Relaxed structures: PtS

In PtS, one Pt atom in 16 (site 1 of 3) was replaced by B, Ca or Lu. All runs used one cell of 32 atoms, in which the atoms and the lattice relaxed.

B substituting for Pt (site 1 of 3) in PtS (P42/m), 1 in 16, spin-polarized, relaxed in r2SCAN:
{"group": "C2/m", "cell": {"a": 12.789, "b": 13.162, "c": 8.98, "beta": 134.23}, "sites": [["B", "2a", 0, 0, 0], ["Pt", "2b", 0, 0.5, 0], ["Pt", "4h", 0, 0.2493, 0.5], ["Pt", "4i", 0.1112, 0, 0.4565], ["Pt", "4i", 0.1126, 0.5, 0.4685], ["Pt", "8j", 0.1409, 0.2477, 0.2512], ["Pt", "8j", 0.2471, 0.1219, 0.9996], ["S", "8j", 0.0001, 0.1065, 0.175], ["S", "8j", 0.0029, 0.3849, 0.8099], ["S", "8j", 0.1911, 0.135, 0.6878], ["S", "8j", 0.1919, 0.3636, 0.69]]}

B substituting for Pt (site 1 of 3) in PtS (P42/m), 1 in 16, spin-polarized, relaxed in PBEsol:
{"group": "C2/m", "cell": {"a": 12.676, "b": 13.088, "c": 8.901, "beta": 134.17}, "sites": [["B", "2a", 0, 0, 0], ["Pt", "2b", 0, 0.5, 0], ["Pt", "4h", 0, 0.249, 0.5], ["Pt", "4i", 0.1138, 0, 0.4591], ["Pt", "4i", 0.1142, 0.5, 0.4704], ["Pt", "8j", 0.1395, 0.248, 0.2503], ["Pt", "8j", 0.2467, 0.1206, 0.9993], ["S", "8j", 0.0006, 0.1063, 0.1757], ["S", "8j", 0.003, 0.3851, 0.8088], ["S", "8j", 0.1923, 0.1349, 0.689], ["S", "8j", 0.1928, 0.3633, 0.6906]]}

B substituting for Pt (site 1 of 3) in PtS (P42/m), 1 in 16, spin-polarized, relaxed in r2SCAN+rVV10:
{"group": "C2/m", "cell": {"a": 12.736, "b": 13.123, "c": 8.942, "beta": 134.19}, "sites": [["B", "2a", 0, 0, 0], ["Pt", "2b", 0, 0.5, 0], ["Pt", "4h", 0, 0.2492, 0.5], ["Pt", "4i", 0.1116, 0, 0.4573], ["Pt", "4i", 0.1128, 0.5, 0.4688], ["Pt", "8j", 0.1407, 0.2478, 0.2516], ["Pt", "8j", 0.247, 0.1219, 0.9994], ["S", "8j", 0.0001, 0.1066, 0.1753], ["S", "8j", 0.0029, 0.3847, 0.8096], ["S", "8j", 0.1915, 0.1349, 0.6881], ["S", "8j", 0.1923, 0.3637, 0.6902]]}

Ca substituting for Pt (site 1 of 3) in PtS (P42/m), 1 in 16, relaxed in r2SCAN:
{"group": "C2/m", "cell": {"a": 12.852, "b": 13.286, "c": 8.954, "beta": 132.91}, "sites": [["Ca", "2c", 0, 0, 0.5], ["Pt", "2d", 0, 0.5, 0.5], ["Pt", "4g", 0, 0.2459, 0], ["Pt", "4i", 0.1303, 0.5, 0.2475], ["Pt", "4i", 0.1425, 0, 0.2633], ["Pt", "8j", 0.1125, 0.2514, 0.47], ["Pt", "8j", 0.2459, 0.3736, 0.9939], ["S", "8j", 0.0029, 0.1339, 0.8037], ["S", "8j", 0.0044, 0.3605, 0.8085], ["S", "8j", 0.1923, 0.3886, 0.6864], ["S", "8j", 0.2194, 0.1228, 0.7142]]}

Ca substituting for Pt (site 1 of 3) in PtS (P42/m), 1 in 16, relaxed in PBEsol:
{"group": "C2/m", "cell": {"a": 12.737, "b": 13.19, "c": 8.882, "beta": 132.88}, "sites": [["Ca", "2d", 0, 0.5, 0.5], ["Pt", "2c", 0, 0, 0.5], ["Pt", "4g", 0, 0.2541, 0], ["Pt", "4i", 0.1298, 0, 0.2486], ["Pt", "4i", 0.1419, 0.5, 0.2651], ["Pt", "8j", 0.1128, 0.2489, 0.4716], ["Pt", "8j", 0.2469, 0.126, 0.9947], ["S", "8j", 0.0029, 0.3656, 0.8028], ["S", "8j", 0.0045, 0.1395, 0.8073], ["S", "8j", 0.1933, 0.1112, 0.6872], ["S", "8j", 0.2211, 0.3772, 0.7157]]}

Ca substituting for Pt (site 1 of 3) in PtS (P42/m), 1 in 16, relaxed in r2SCAN+rVV10:
{"group": "C2/m", "cell": {"a": 12.795, "b": 13.242, "c": 8.913, "beta": 132.83}, "sites": [["Ca", "2c", 0, 0, 0.5], ["Pt", "2d", 0, 0.5, 0.5], ["Pt", "4g", 0, 0.2459, 0], ["Pt", "4i", 0.1301, 0.5, 0.248], ["Pt", "4i", 0.1423, 0, 0.264], ["Pt", "8j", 0.1123, 0.2513, 0.4701], ["Pt", "8j", 0.2462, 0.3738, 0.9941], ["S", "8j", 0.0031, 0.1337, 0.8034], ["S", "8j", 0.0046, 0.3607, 0.8083], ["S", "8j", 0.1926, 0.3885, 0.6865], ["S", "8j", 0.2197, 0.1229, 0.7142]]}

Lu substituting for Pt (site 1 of 3) in PtS (P42/m), 1 in 16, relaxed in r2SCAN:
32
Lattice="-6.5019 6.5507 0 -6.4295 -6.4774 0 6.4657 -0.0367 6.6511" pbc="T T T"
S -1.258 -2.035 1.506
S -5.239 2.023 1.498
S -5.166 -4.58 1.586
S -7.823 -1.935 1.58
Pt -6.508 0.035 1.682
Pt -0.027 -0.044 1.673
S -4.489 -1.237 1.83
S -8.483 1.293 1.813
S -1.997 1.261 1.805
S -4.538 5.264 1.814
Pt -1.668 -3.476 3.305
Pt -4.81 -3.052 3.349
Pt -3.242 0.015 3.321
Pt 3.223 -0.022 3.325
Pt -1.704 3.038 3.341
Pt -4.846 3.462 3.298
S -1.961 -5.253 4.842
S 1.976 -1.273 4.816
S -4.501 -1.25 4.832
S -2.018 1.257 4.833
Pt -6.493 -0.008 4.973
Pt -0.042 -0.002 4.964
S -1.357 -1.971 5.067
S -5.202 1.934 5.06
S 1.226 1.986 5.148
S -1.294 4.479 5.14
Lu 0.597 -2.688 6.649
Pt -3.08 -1.676 6.649
Pt 3.43 -1.69 6.649
Pt -3.473 1.648 6.649
Pt 3.022 1.641 6.649
Pt -0.037 3.231 6.649

Lu substituting for Pt (site 1 of 3) in PtS (P42/m), 1 in 16, relaxed in PBEsol:
32
Lattice="-6.4355 6.4843 0 -6.3898 -6.4374 0 6.4126 -0.0235 6.6016" pbc="T T T"
S -1.258 -2.012 1.493
S -5.187 1.986 1.487
S -5.13 -4.565 1.57
S -7.77 -1.93 1.563
Pt -6.451 0.016 1.664
Pt -0.031 -0.044 1.661
S -4.453 -1.237 1.827
S -8.405 1.276 1.798
S -1.975 1.255 1.797
S -4.496 5.202 1.805
Pt -1.666 -3.435 3.281
Pt -4.776 -3.052 3.314
Pt -3.214 0.01 3.299
Pt 3.199 -0.014 3.298
Pt -1.689 3.026 3.316
Pt -4.799 3.409 3.282
S -1.952 -5.206 4.8
S -4.473 -1.259 4.792
S 1.96 -1.26 4.77
S -1.992 1.253 4.799
Pt -6.443 -0.021 4.936
Pt -0.038 -0.007 4.933
S -1.357 -1.953 5.034
S -5.153 1.896 5.027
S 1.226 1.963 5.109
S -1.281 4.448 5.104
Lu 0.597 -2.66 6.599
Pt -3.074 -1.683 6.599
Pt 3.384 -1.665 6.599
Pt -3.43 1.633 6.599
Pt 3.015 1.639 6.599
Pt -0.031 3.204 6.599

Lu substituting for Pt (site 1 of 3) in PtS (P42/m), 1 in 16, relaxed in r2SCAN+rVV10:
32
Lattice="-6.4729 6.5214 0 -6.4079 -6.4553 0 6.4404 -0.033 6.6306" pbc="T T T"
S -1.257 -2.026 1.503
S -5.215 2.009 1.496
S -5.15 -4.566 1.582
S -7.795 -1.932 1.576
Pt -6.481 0.029 1.677
Pt -0.028 -0.045 1.668
S -4.472 -1.234 1.826
S -8.448 1.287 1.803
S -1.987 1.258 1.798
S -4.519 5.238 1.806
Pt -1.665 -3.46 3.294
Pt -4.792 -3.046 3.337
Pt -3.229 0.014 3.313
Pt 3.211 -0.019 3.313
Pt -1.697 3.028 3.332
Pt -4.824 3.442 3.289
S -1.954 -5.23 4.828
S -4.486 -1.25 4.82
S 1.969 -1.267 4.8
S -2.007 1.254 4.823
Pt -0.041 -0.004 4.949
S -1.354 -1.965 5.05
Pt -6.469 -0.012 4.958
S -5.182 1.922 5.044
S 1.225 1.976 5.129
S -1.289 4.463 5.123
Lu 0.594 -2.675 6.628
Pt -3.073 -1.676 6.628
Pt 3.413 -1.679 6.628
Pt -3.457 1.642 6.628
Pt 3.015 1.638 6.628
Pt -0.035 3.218 6.628
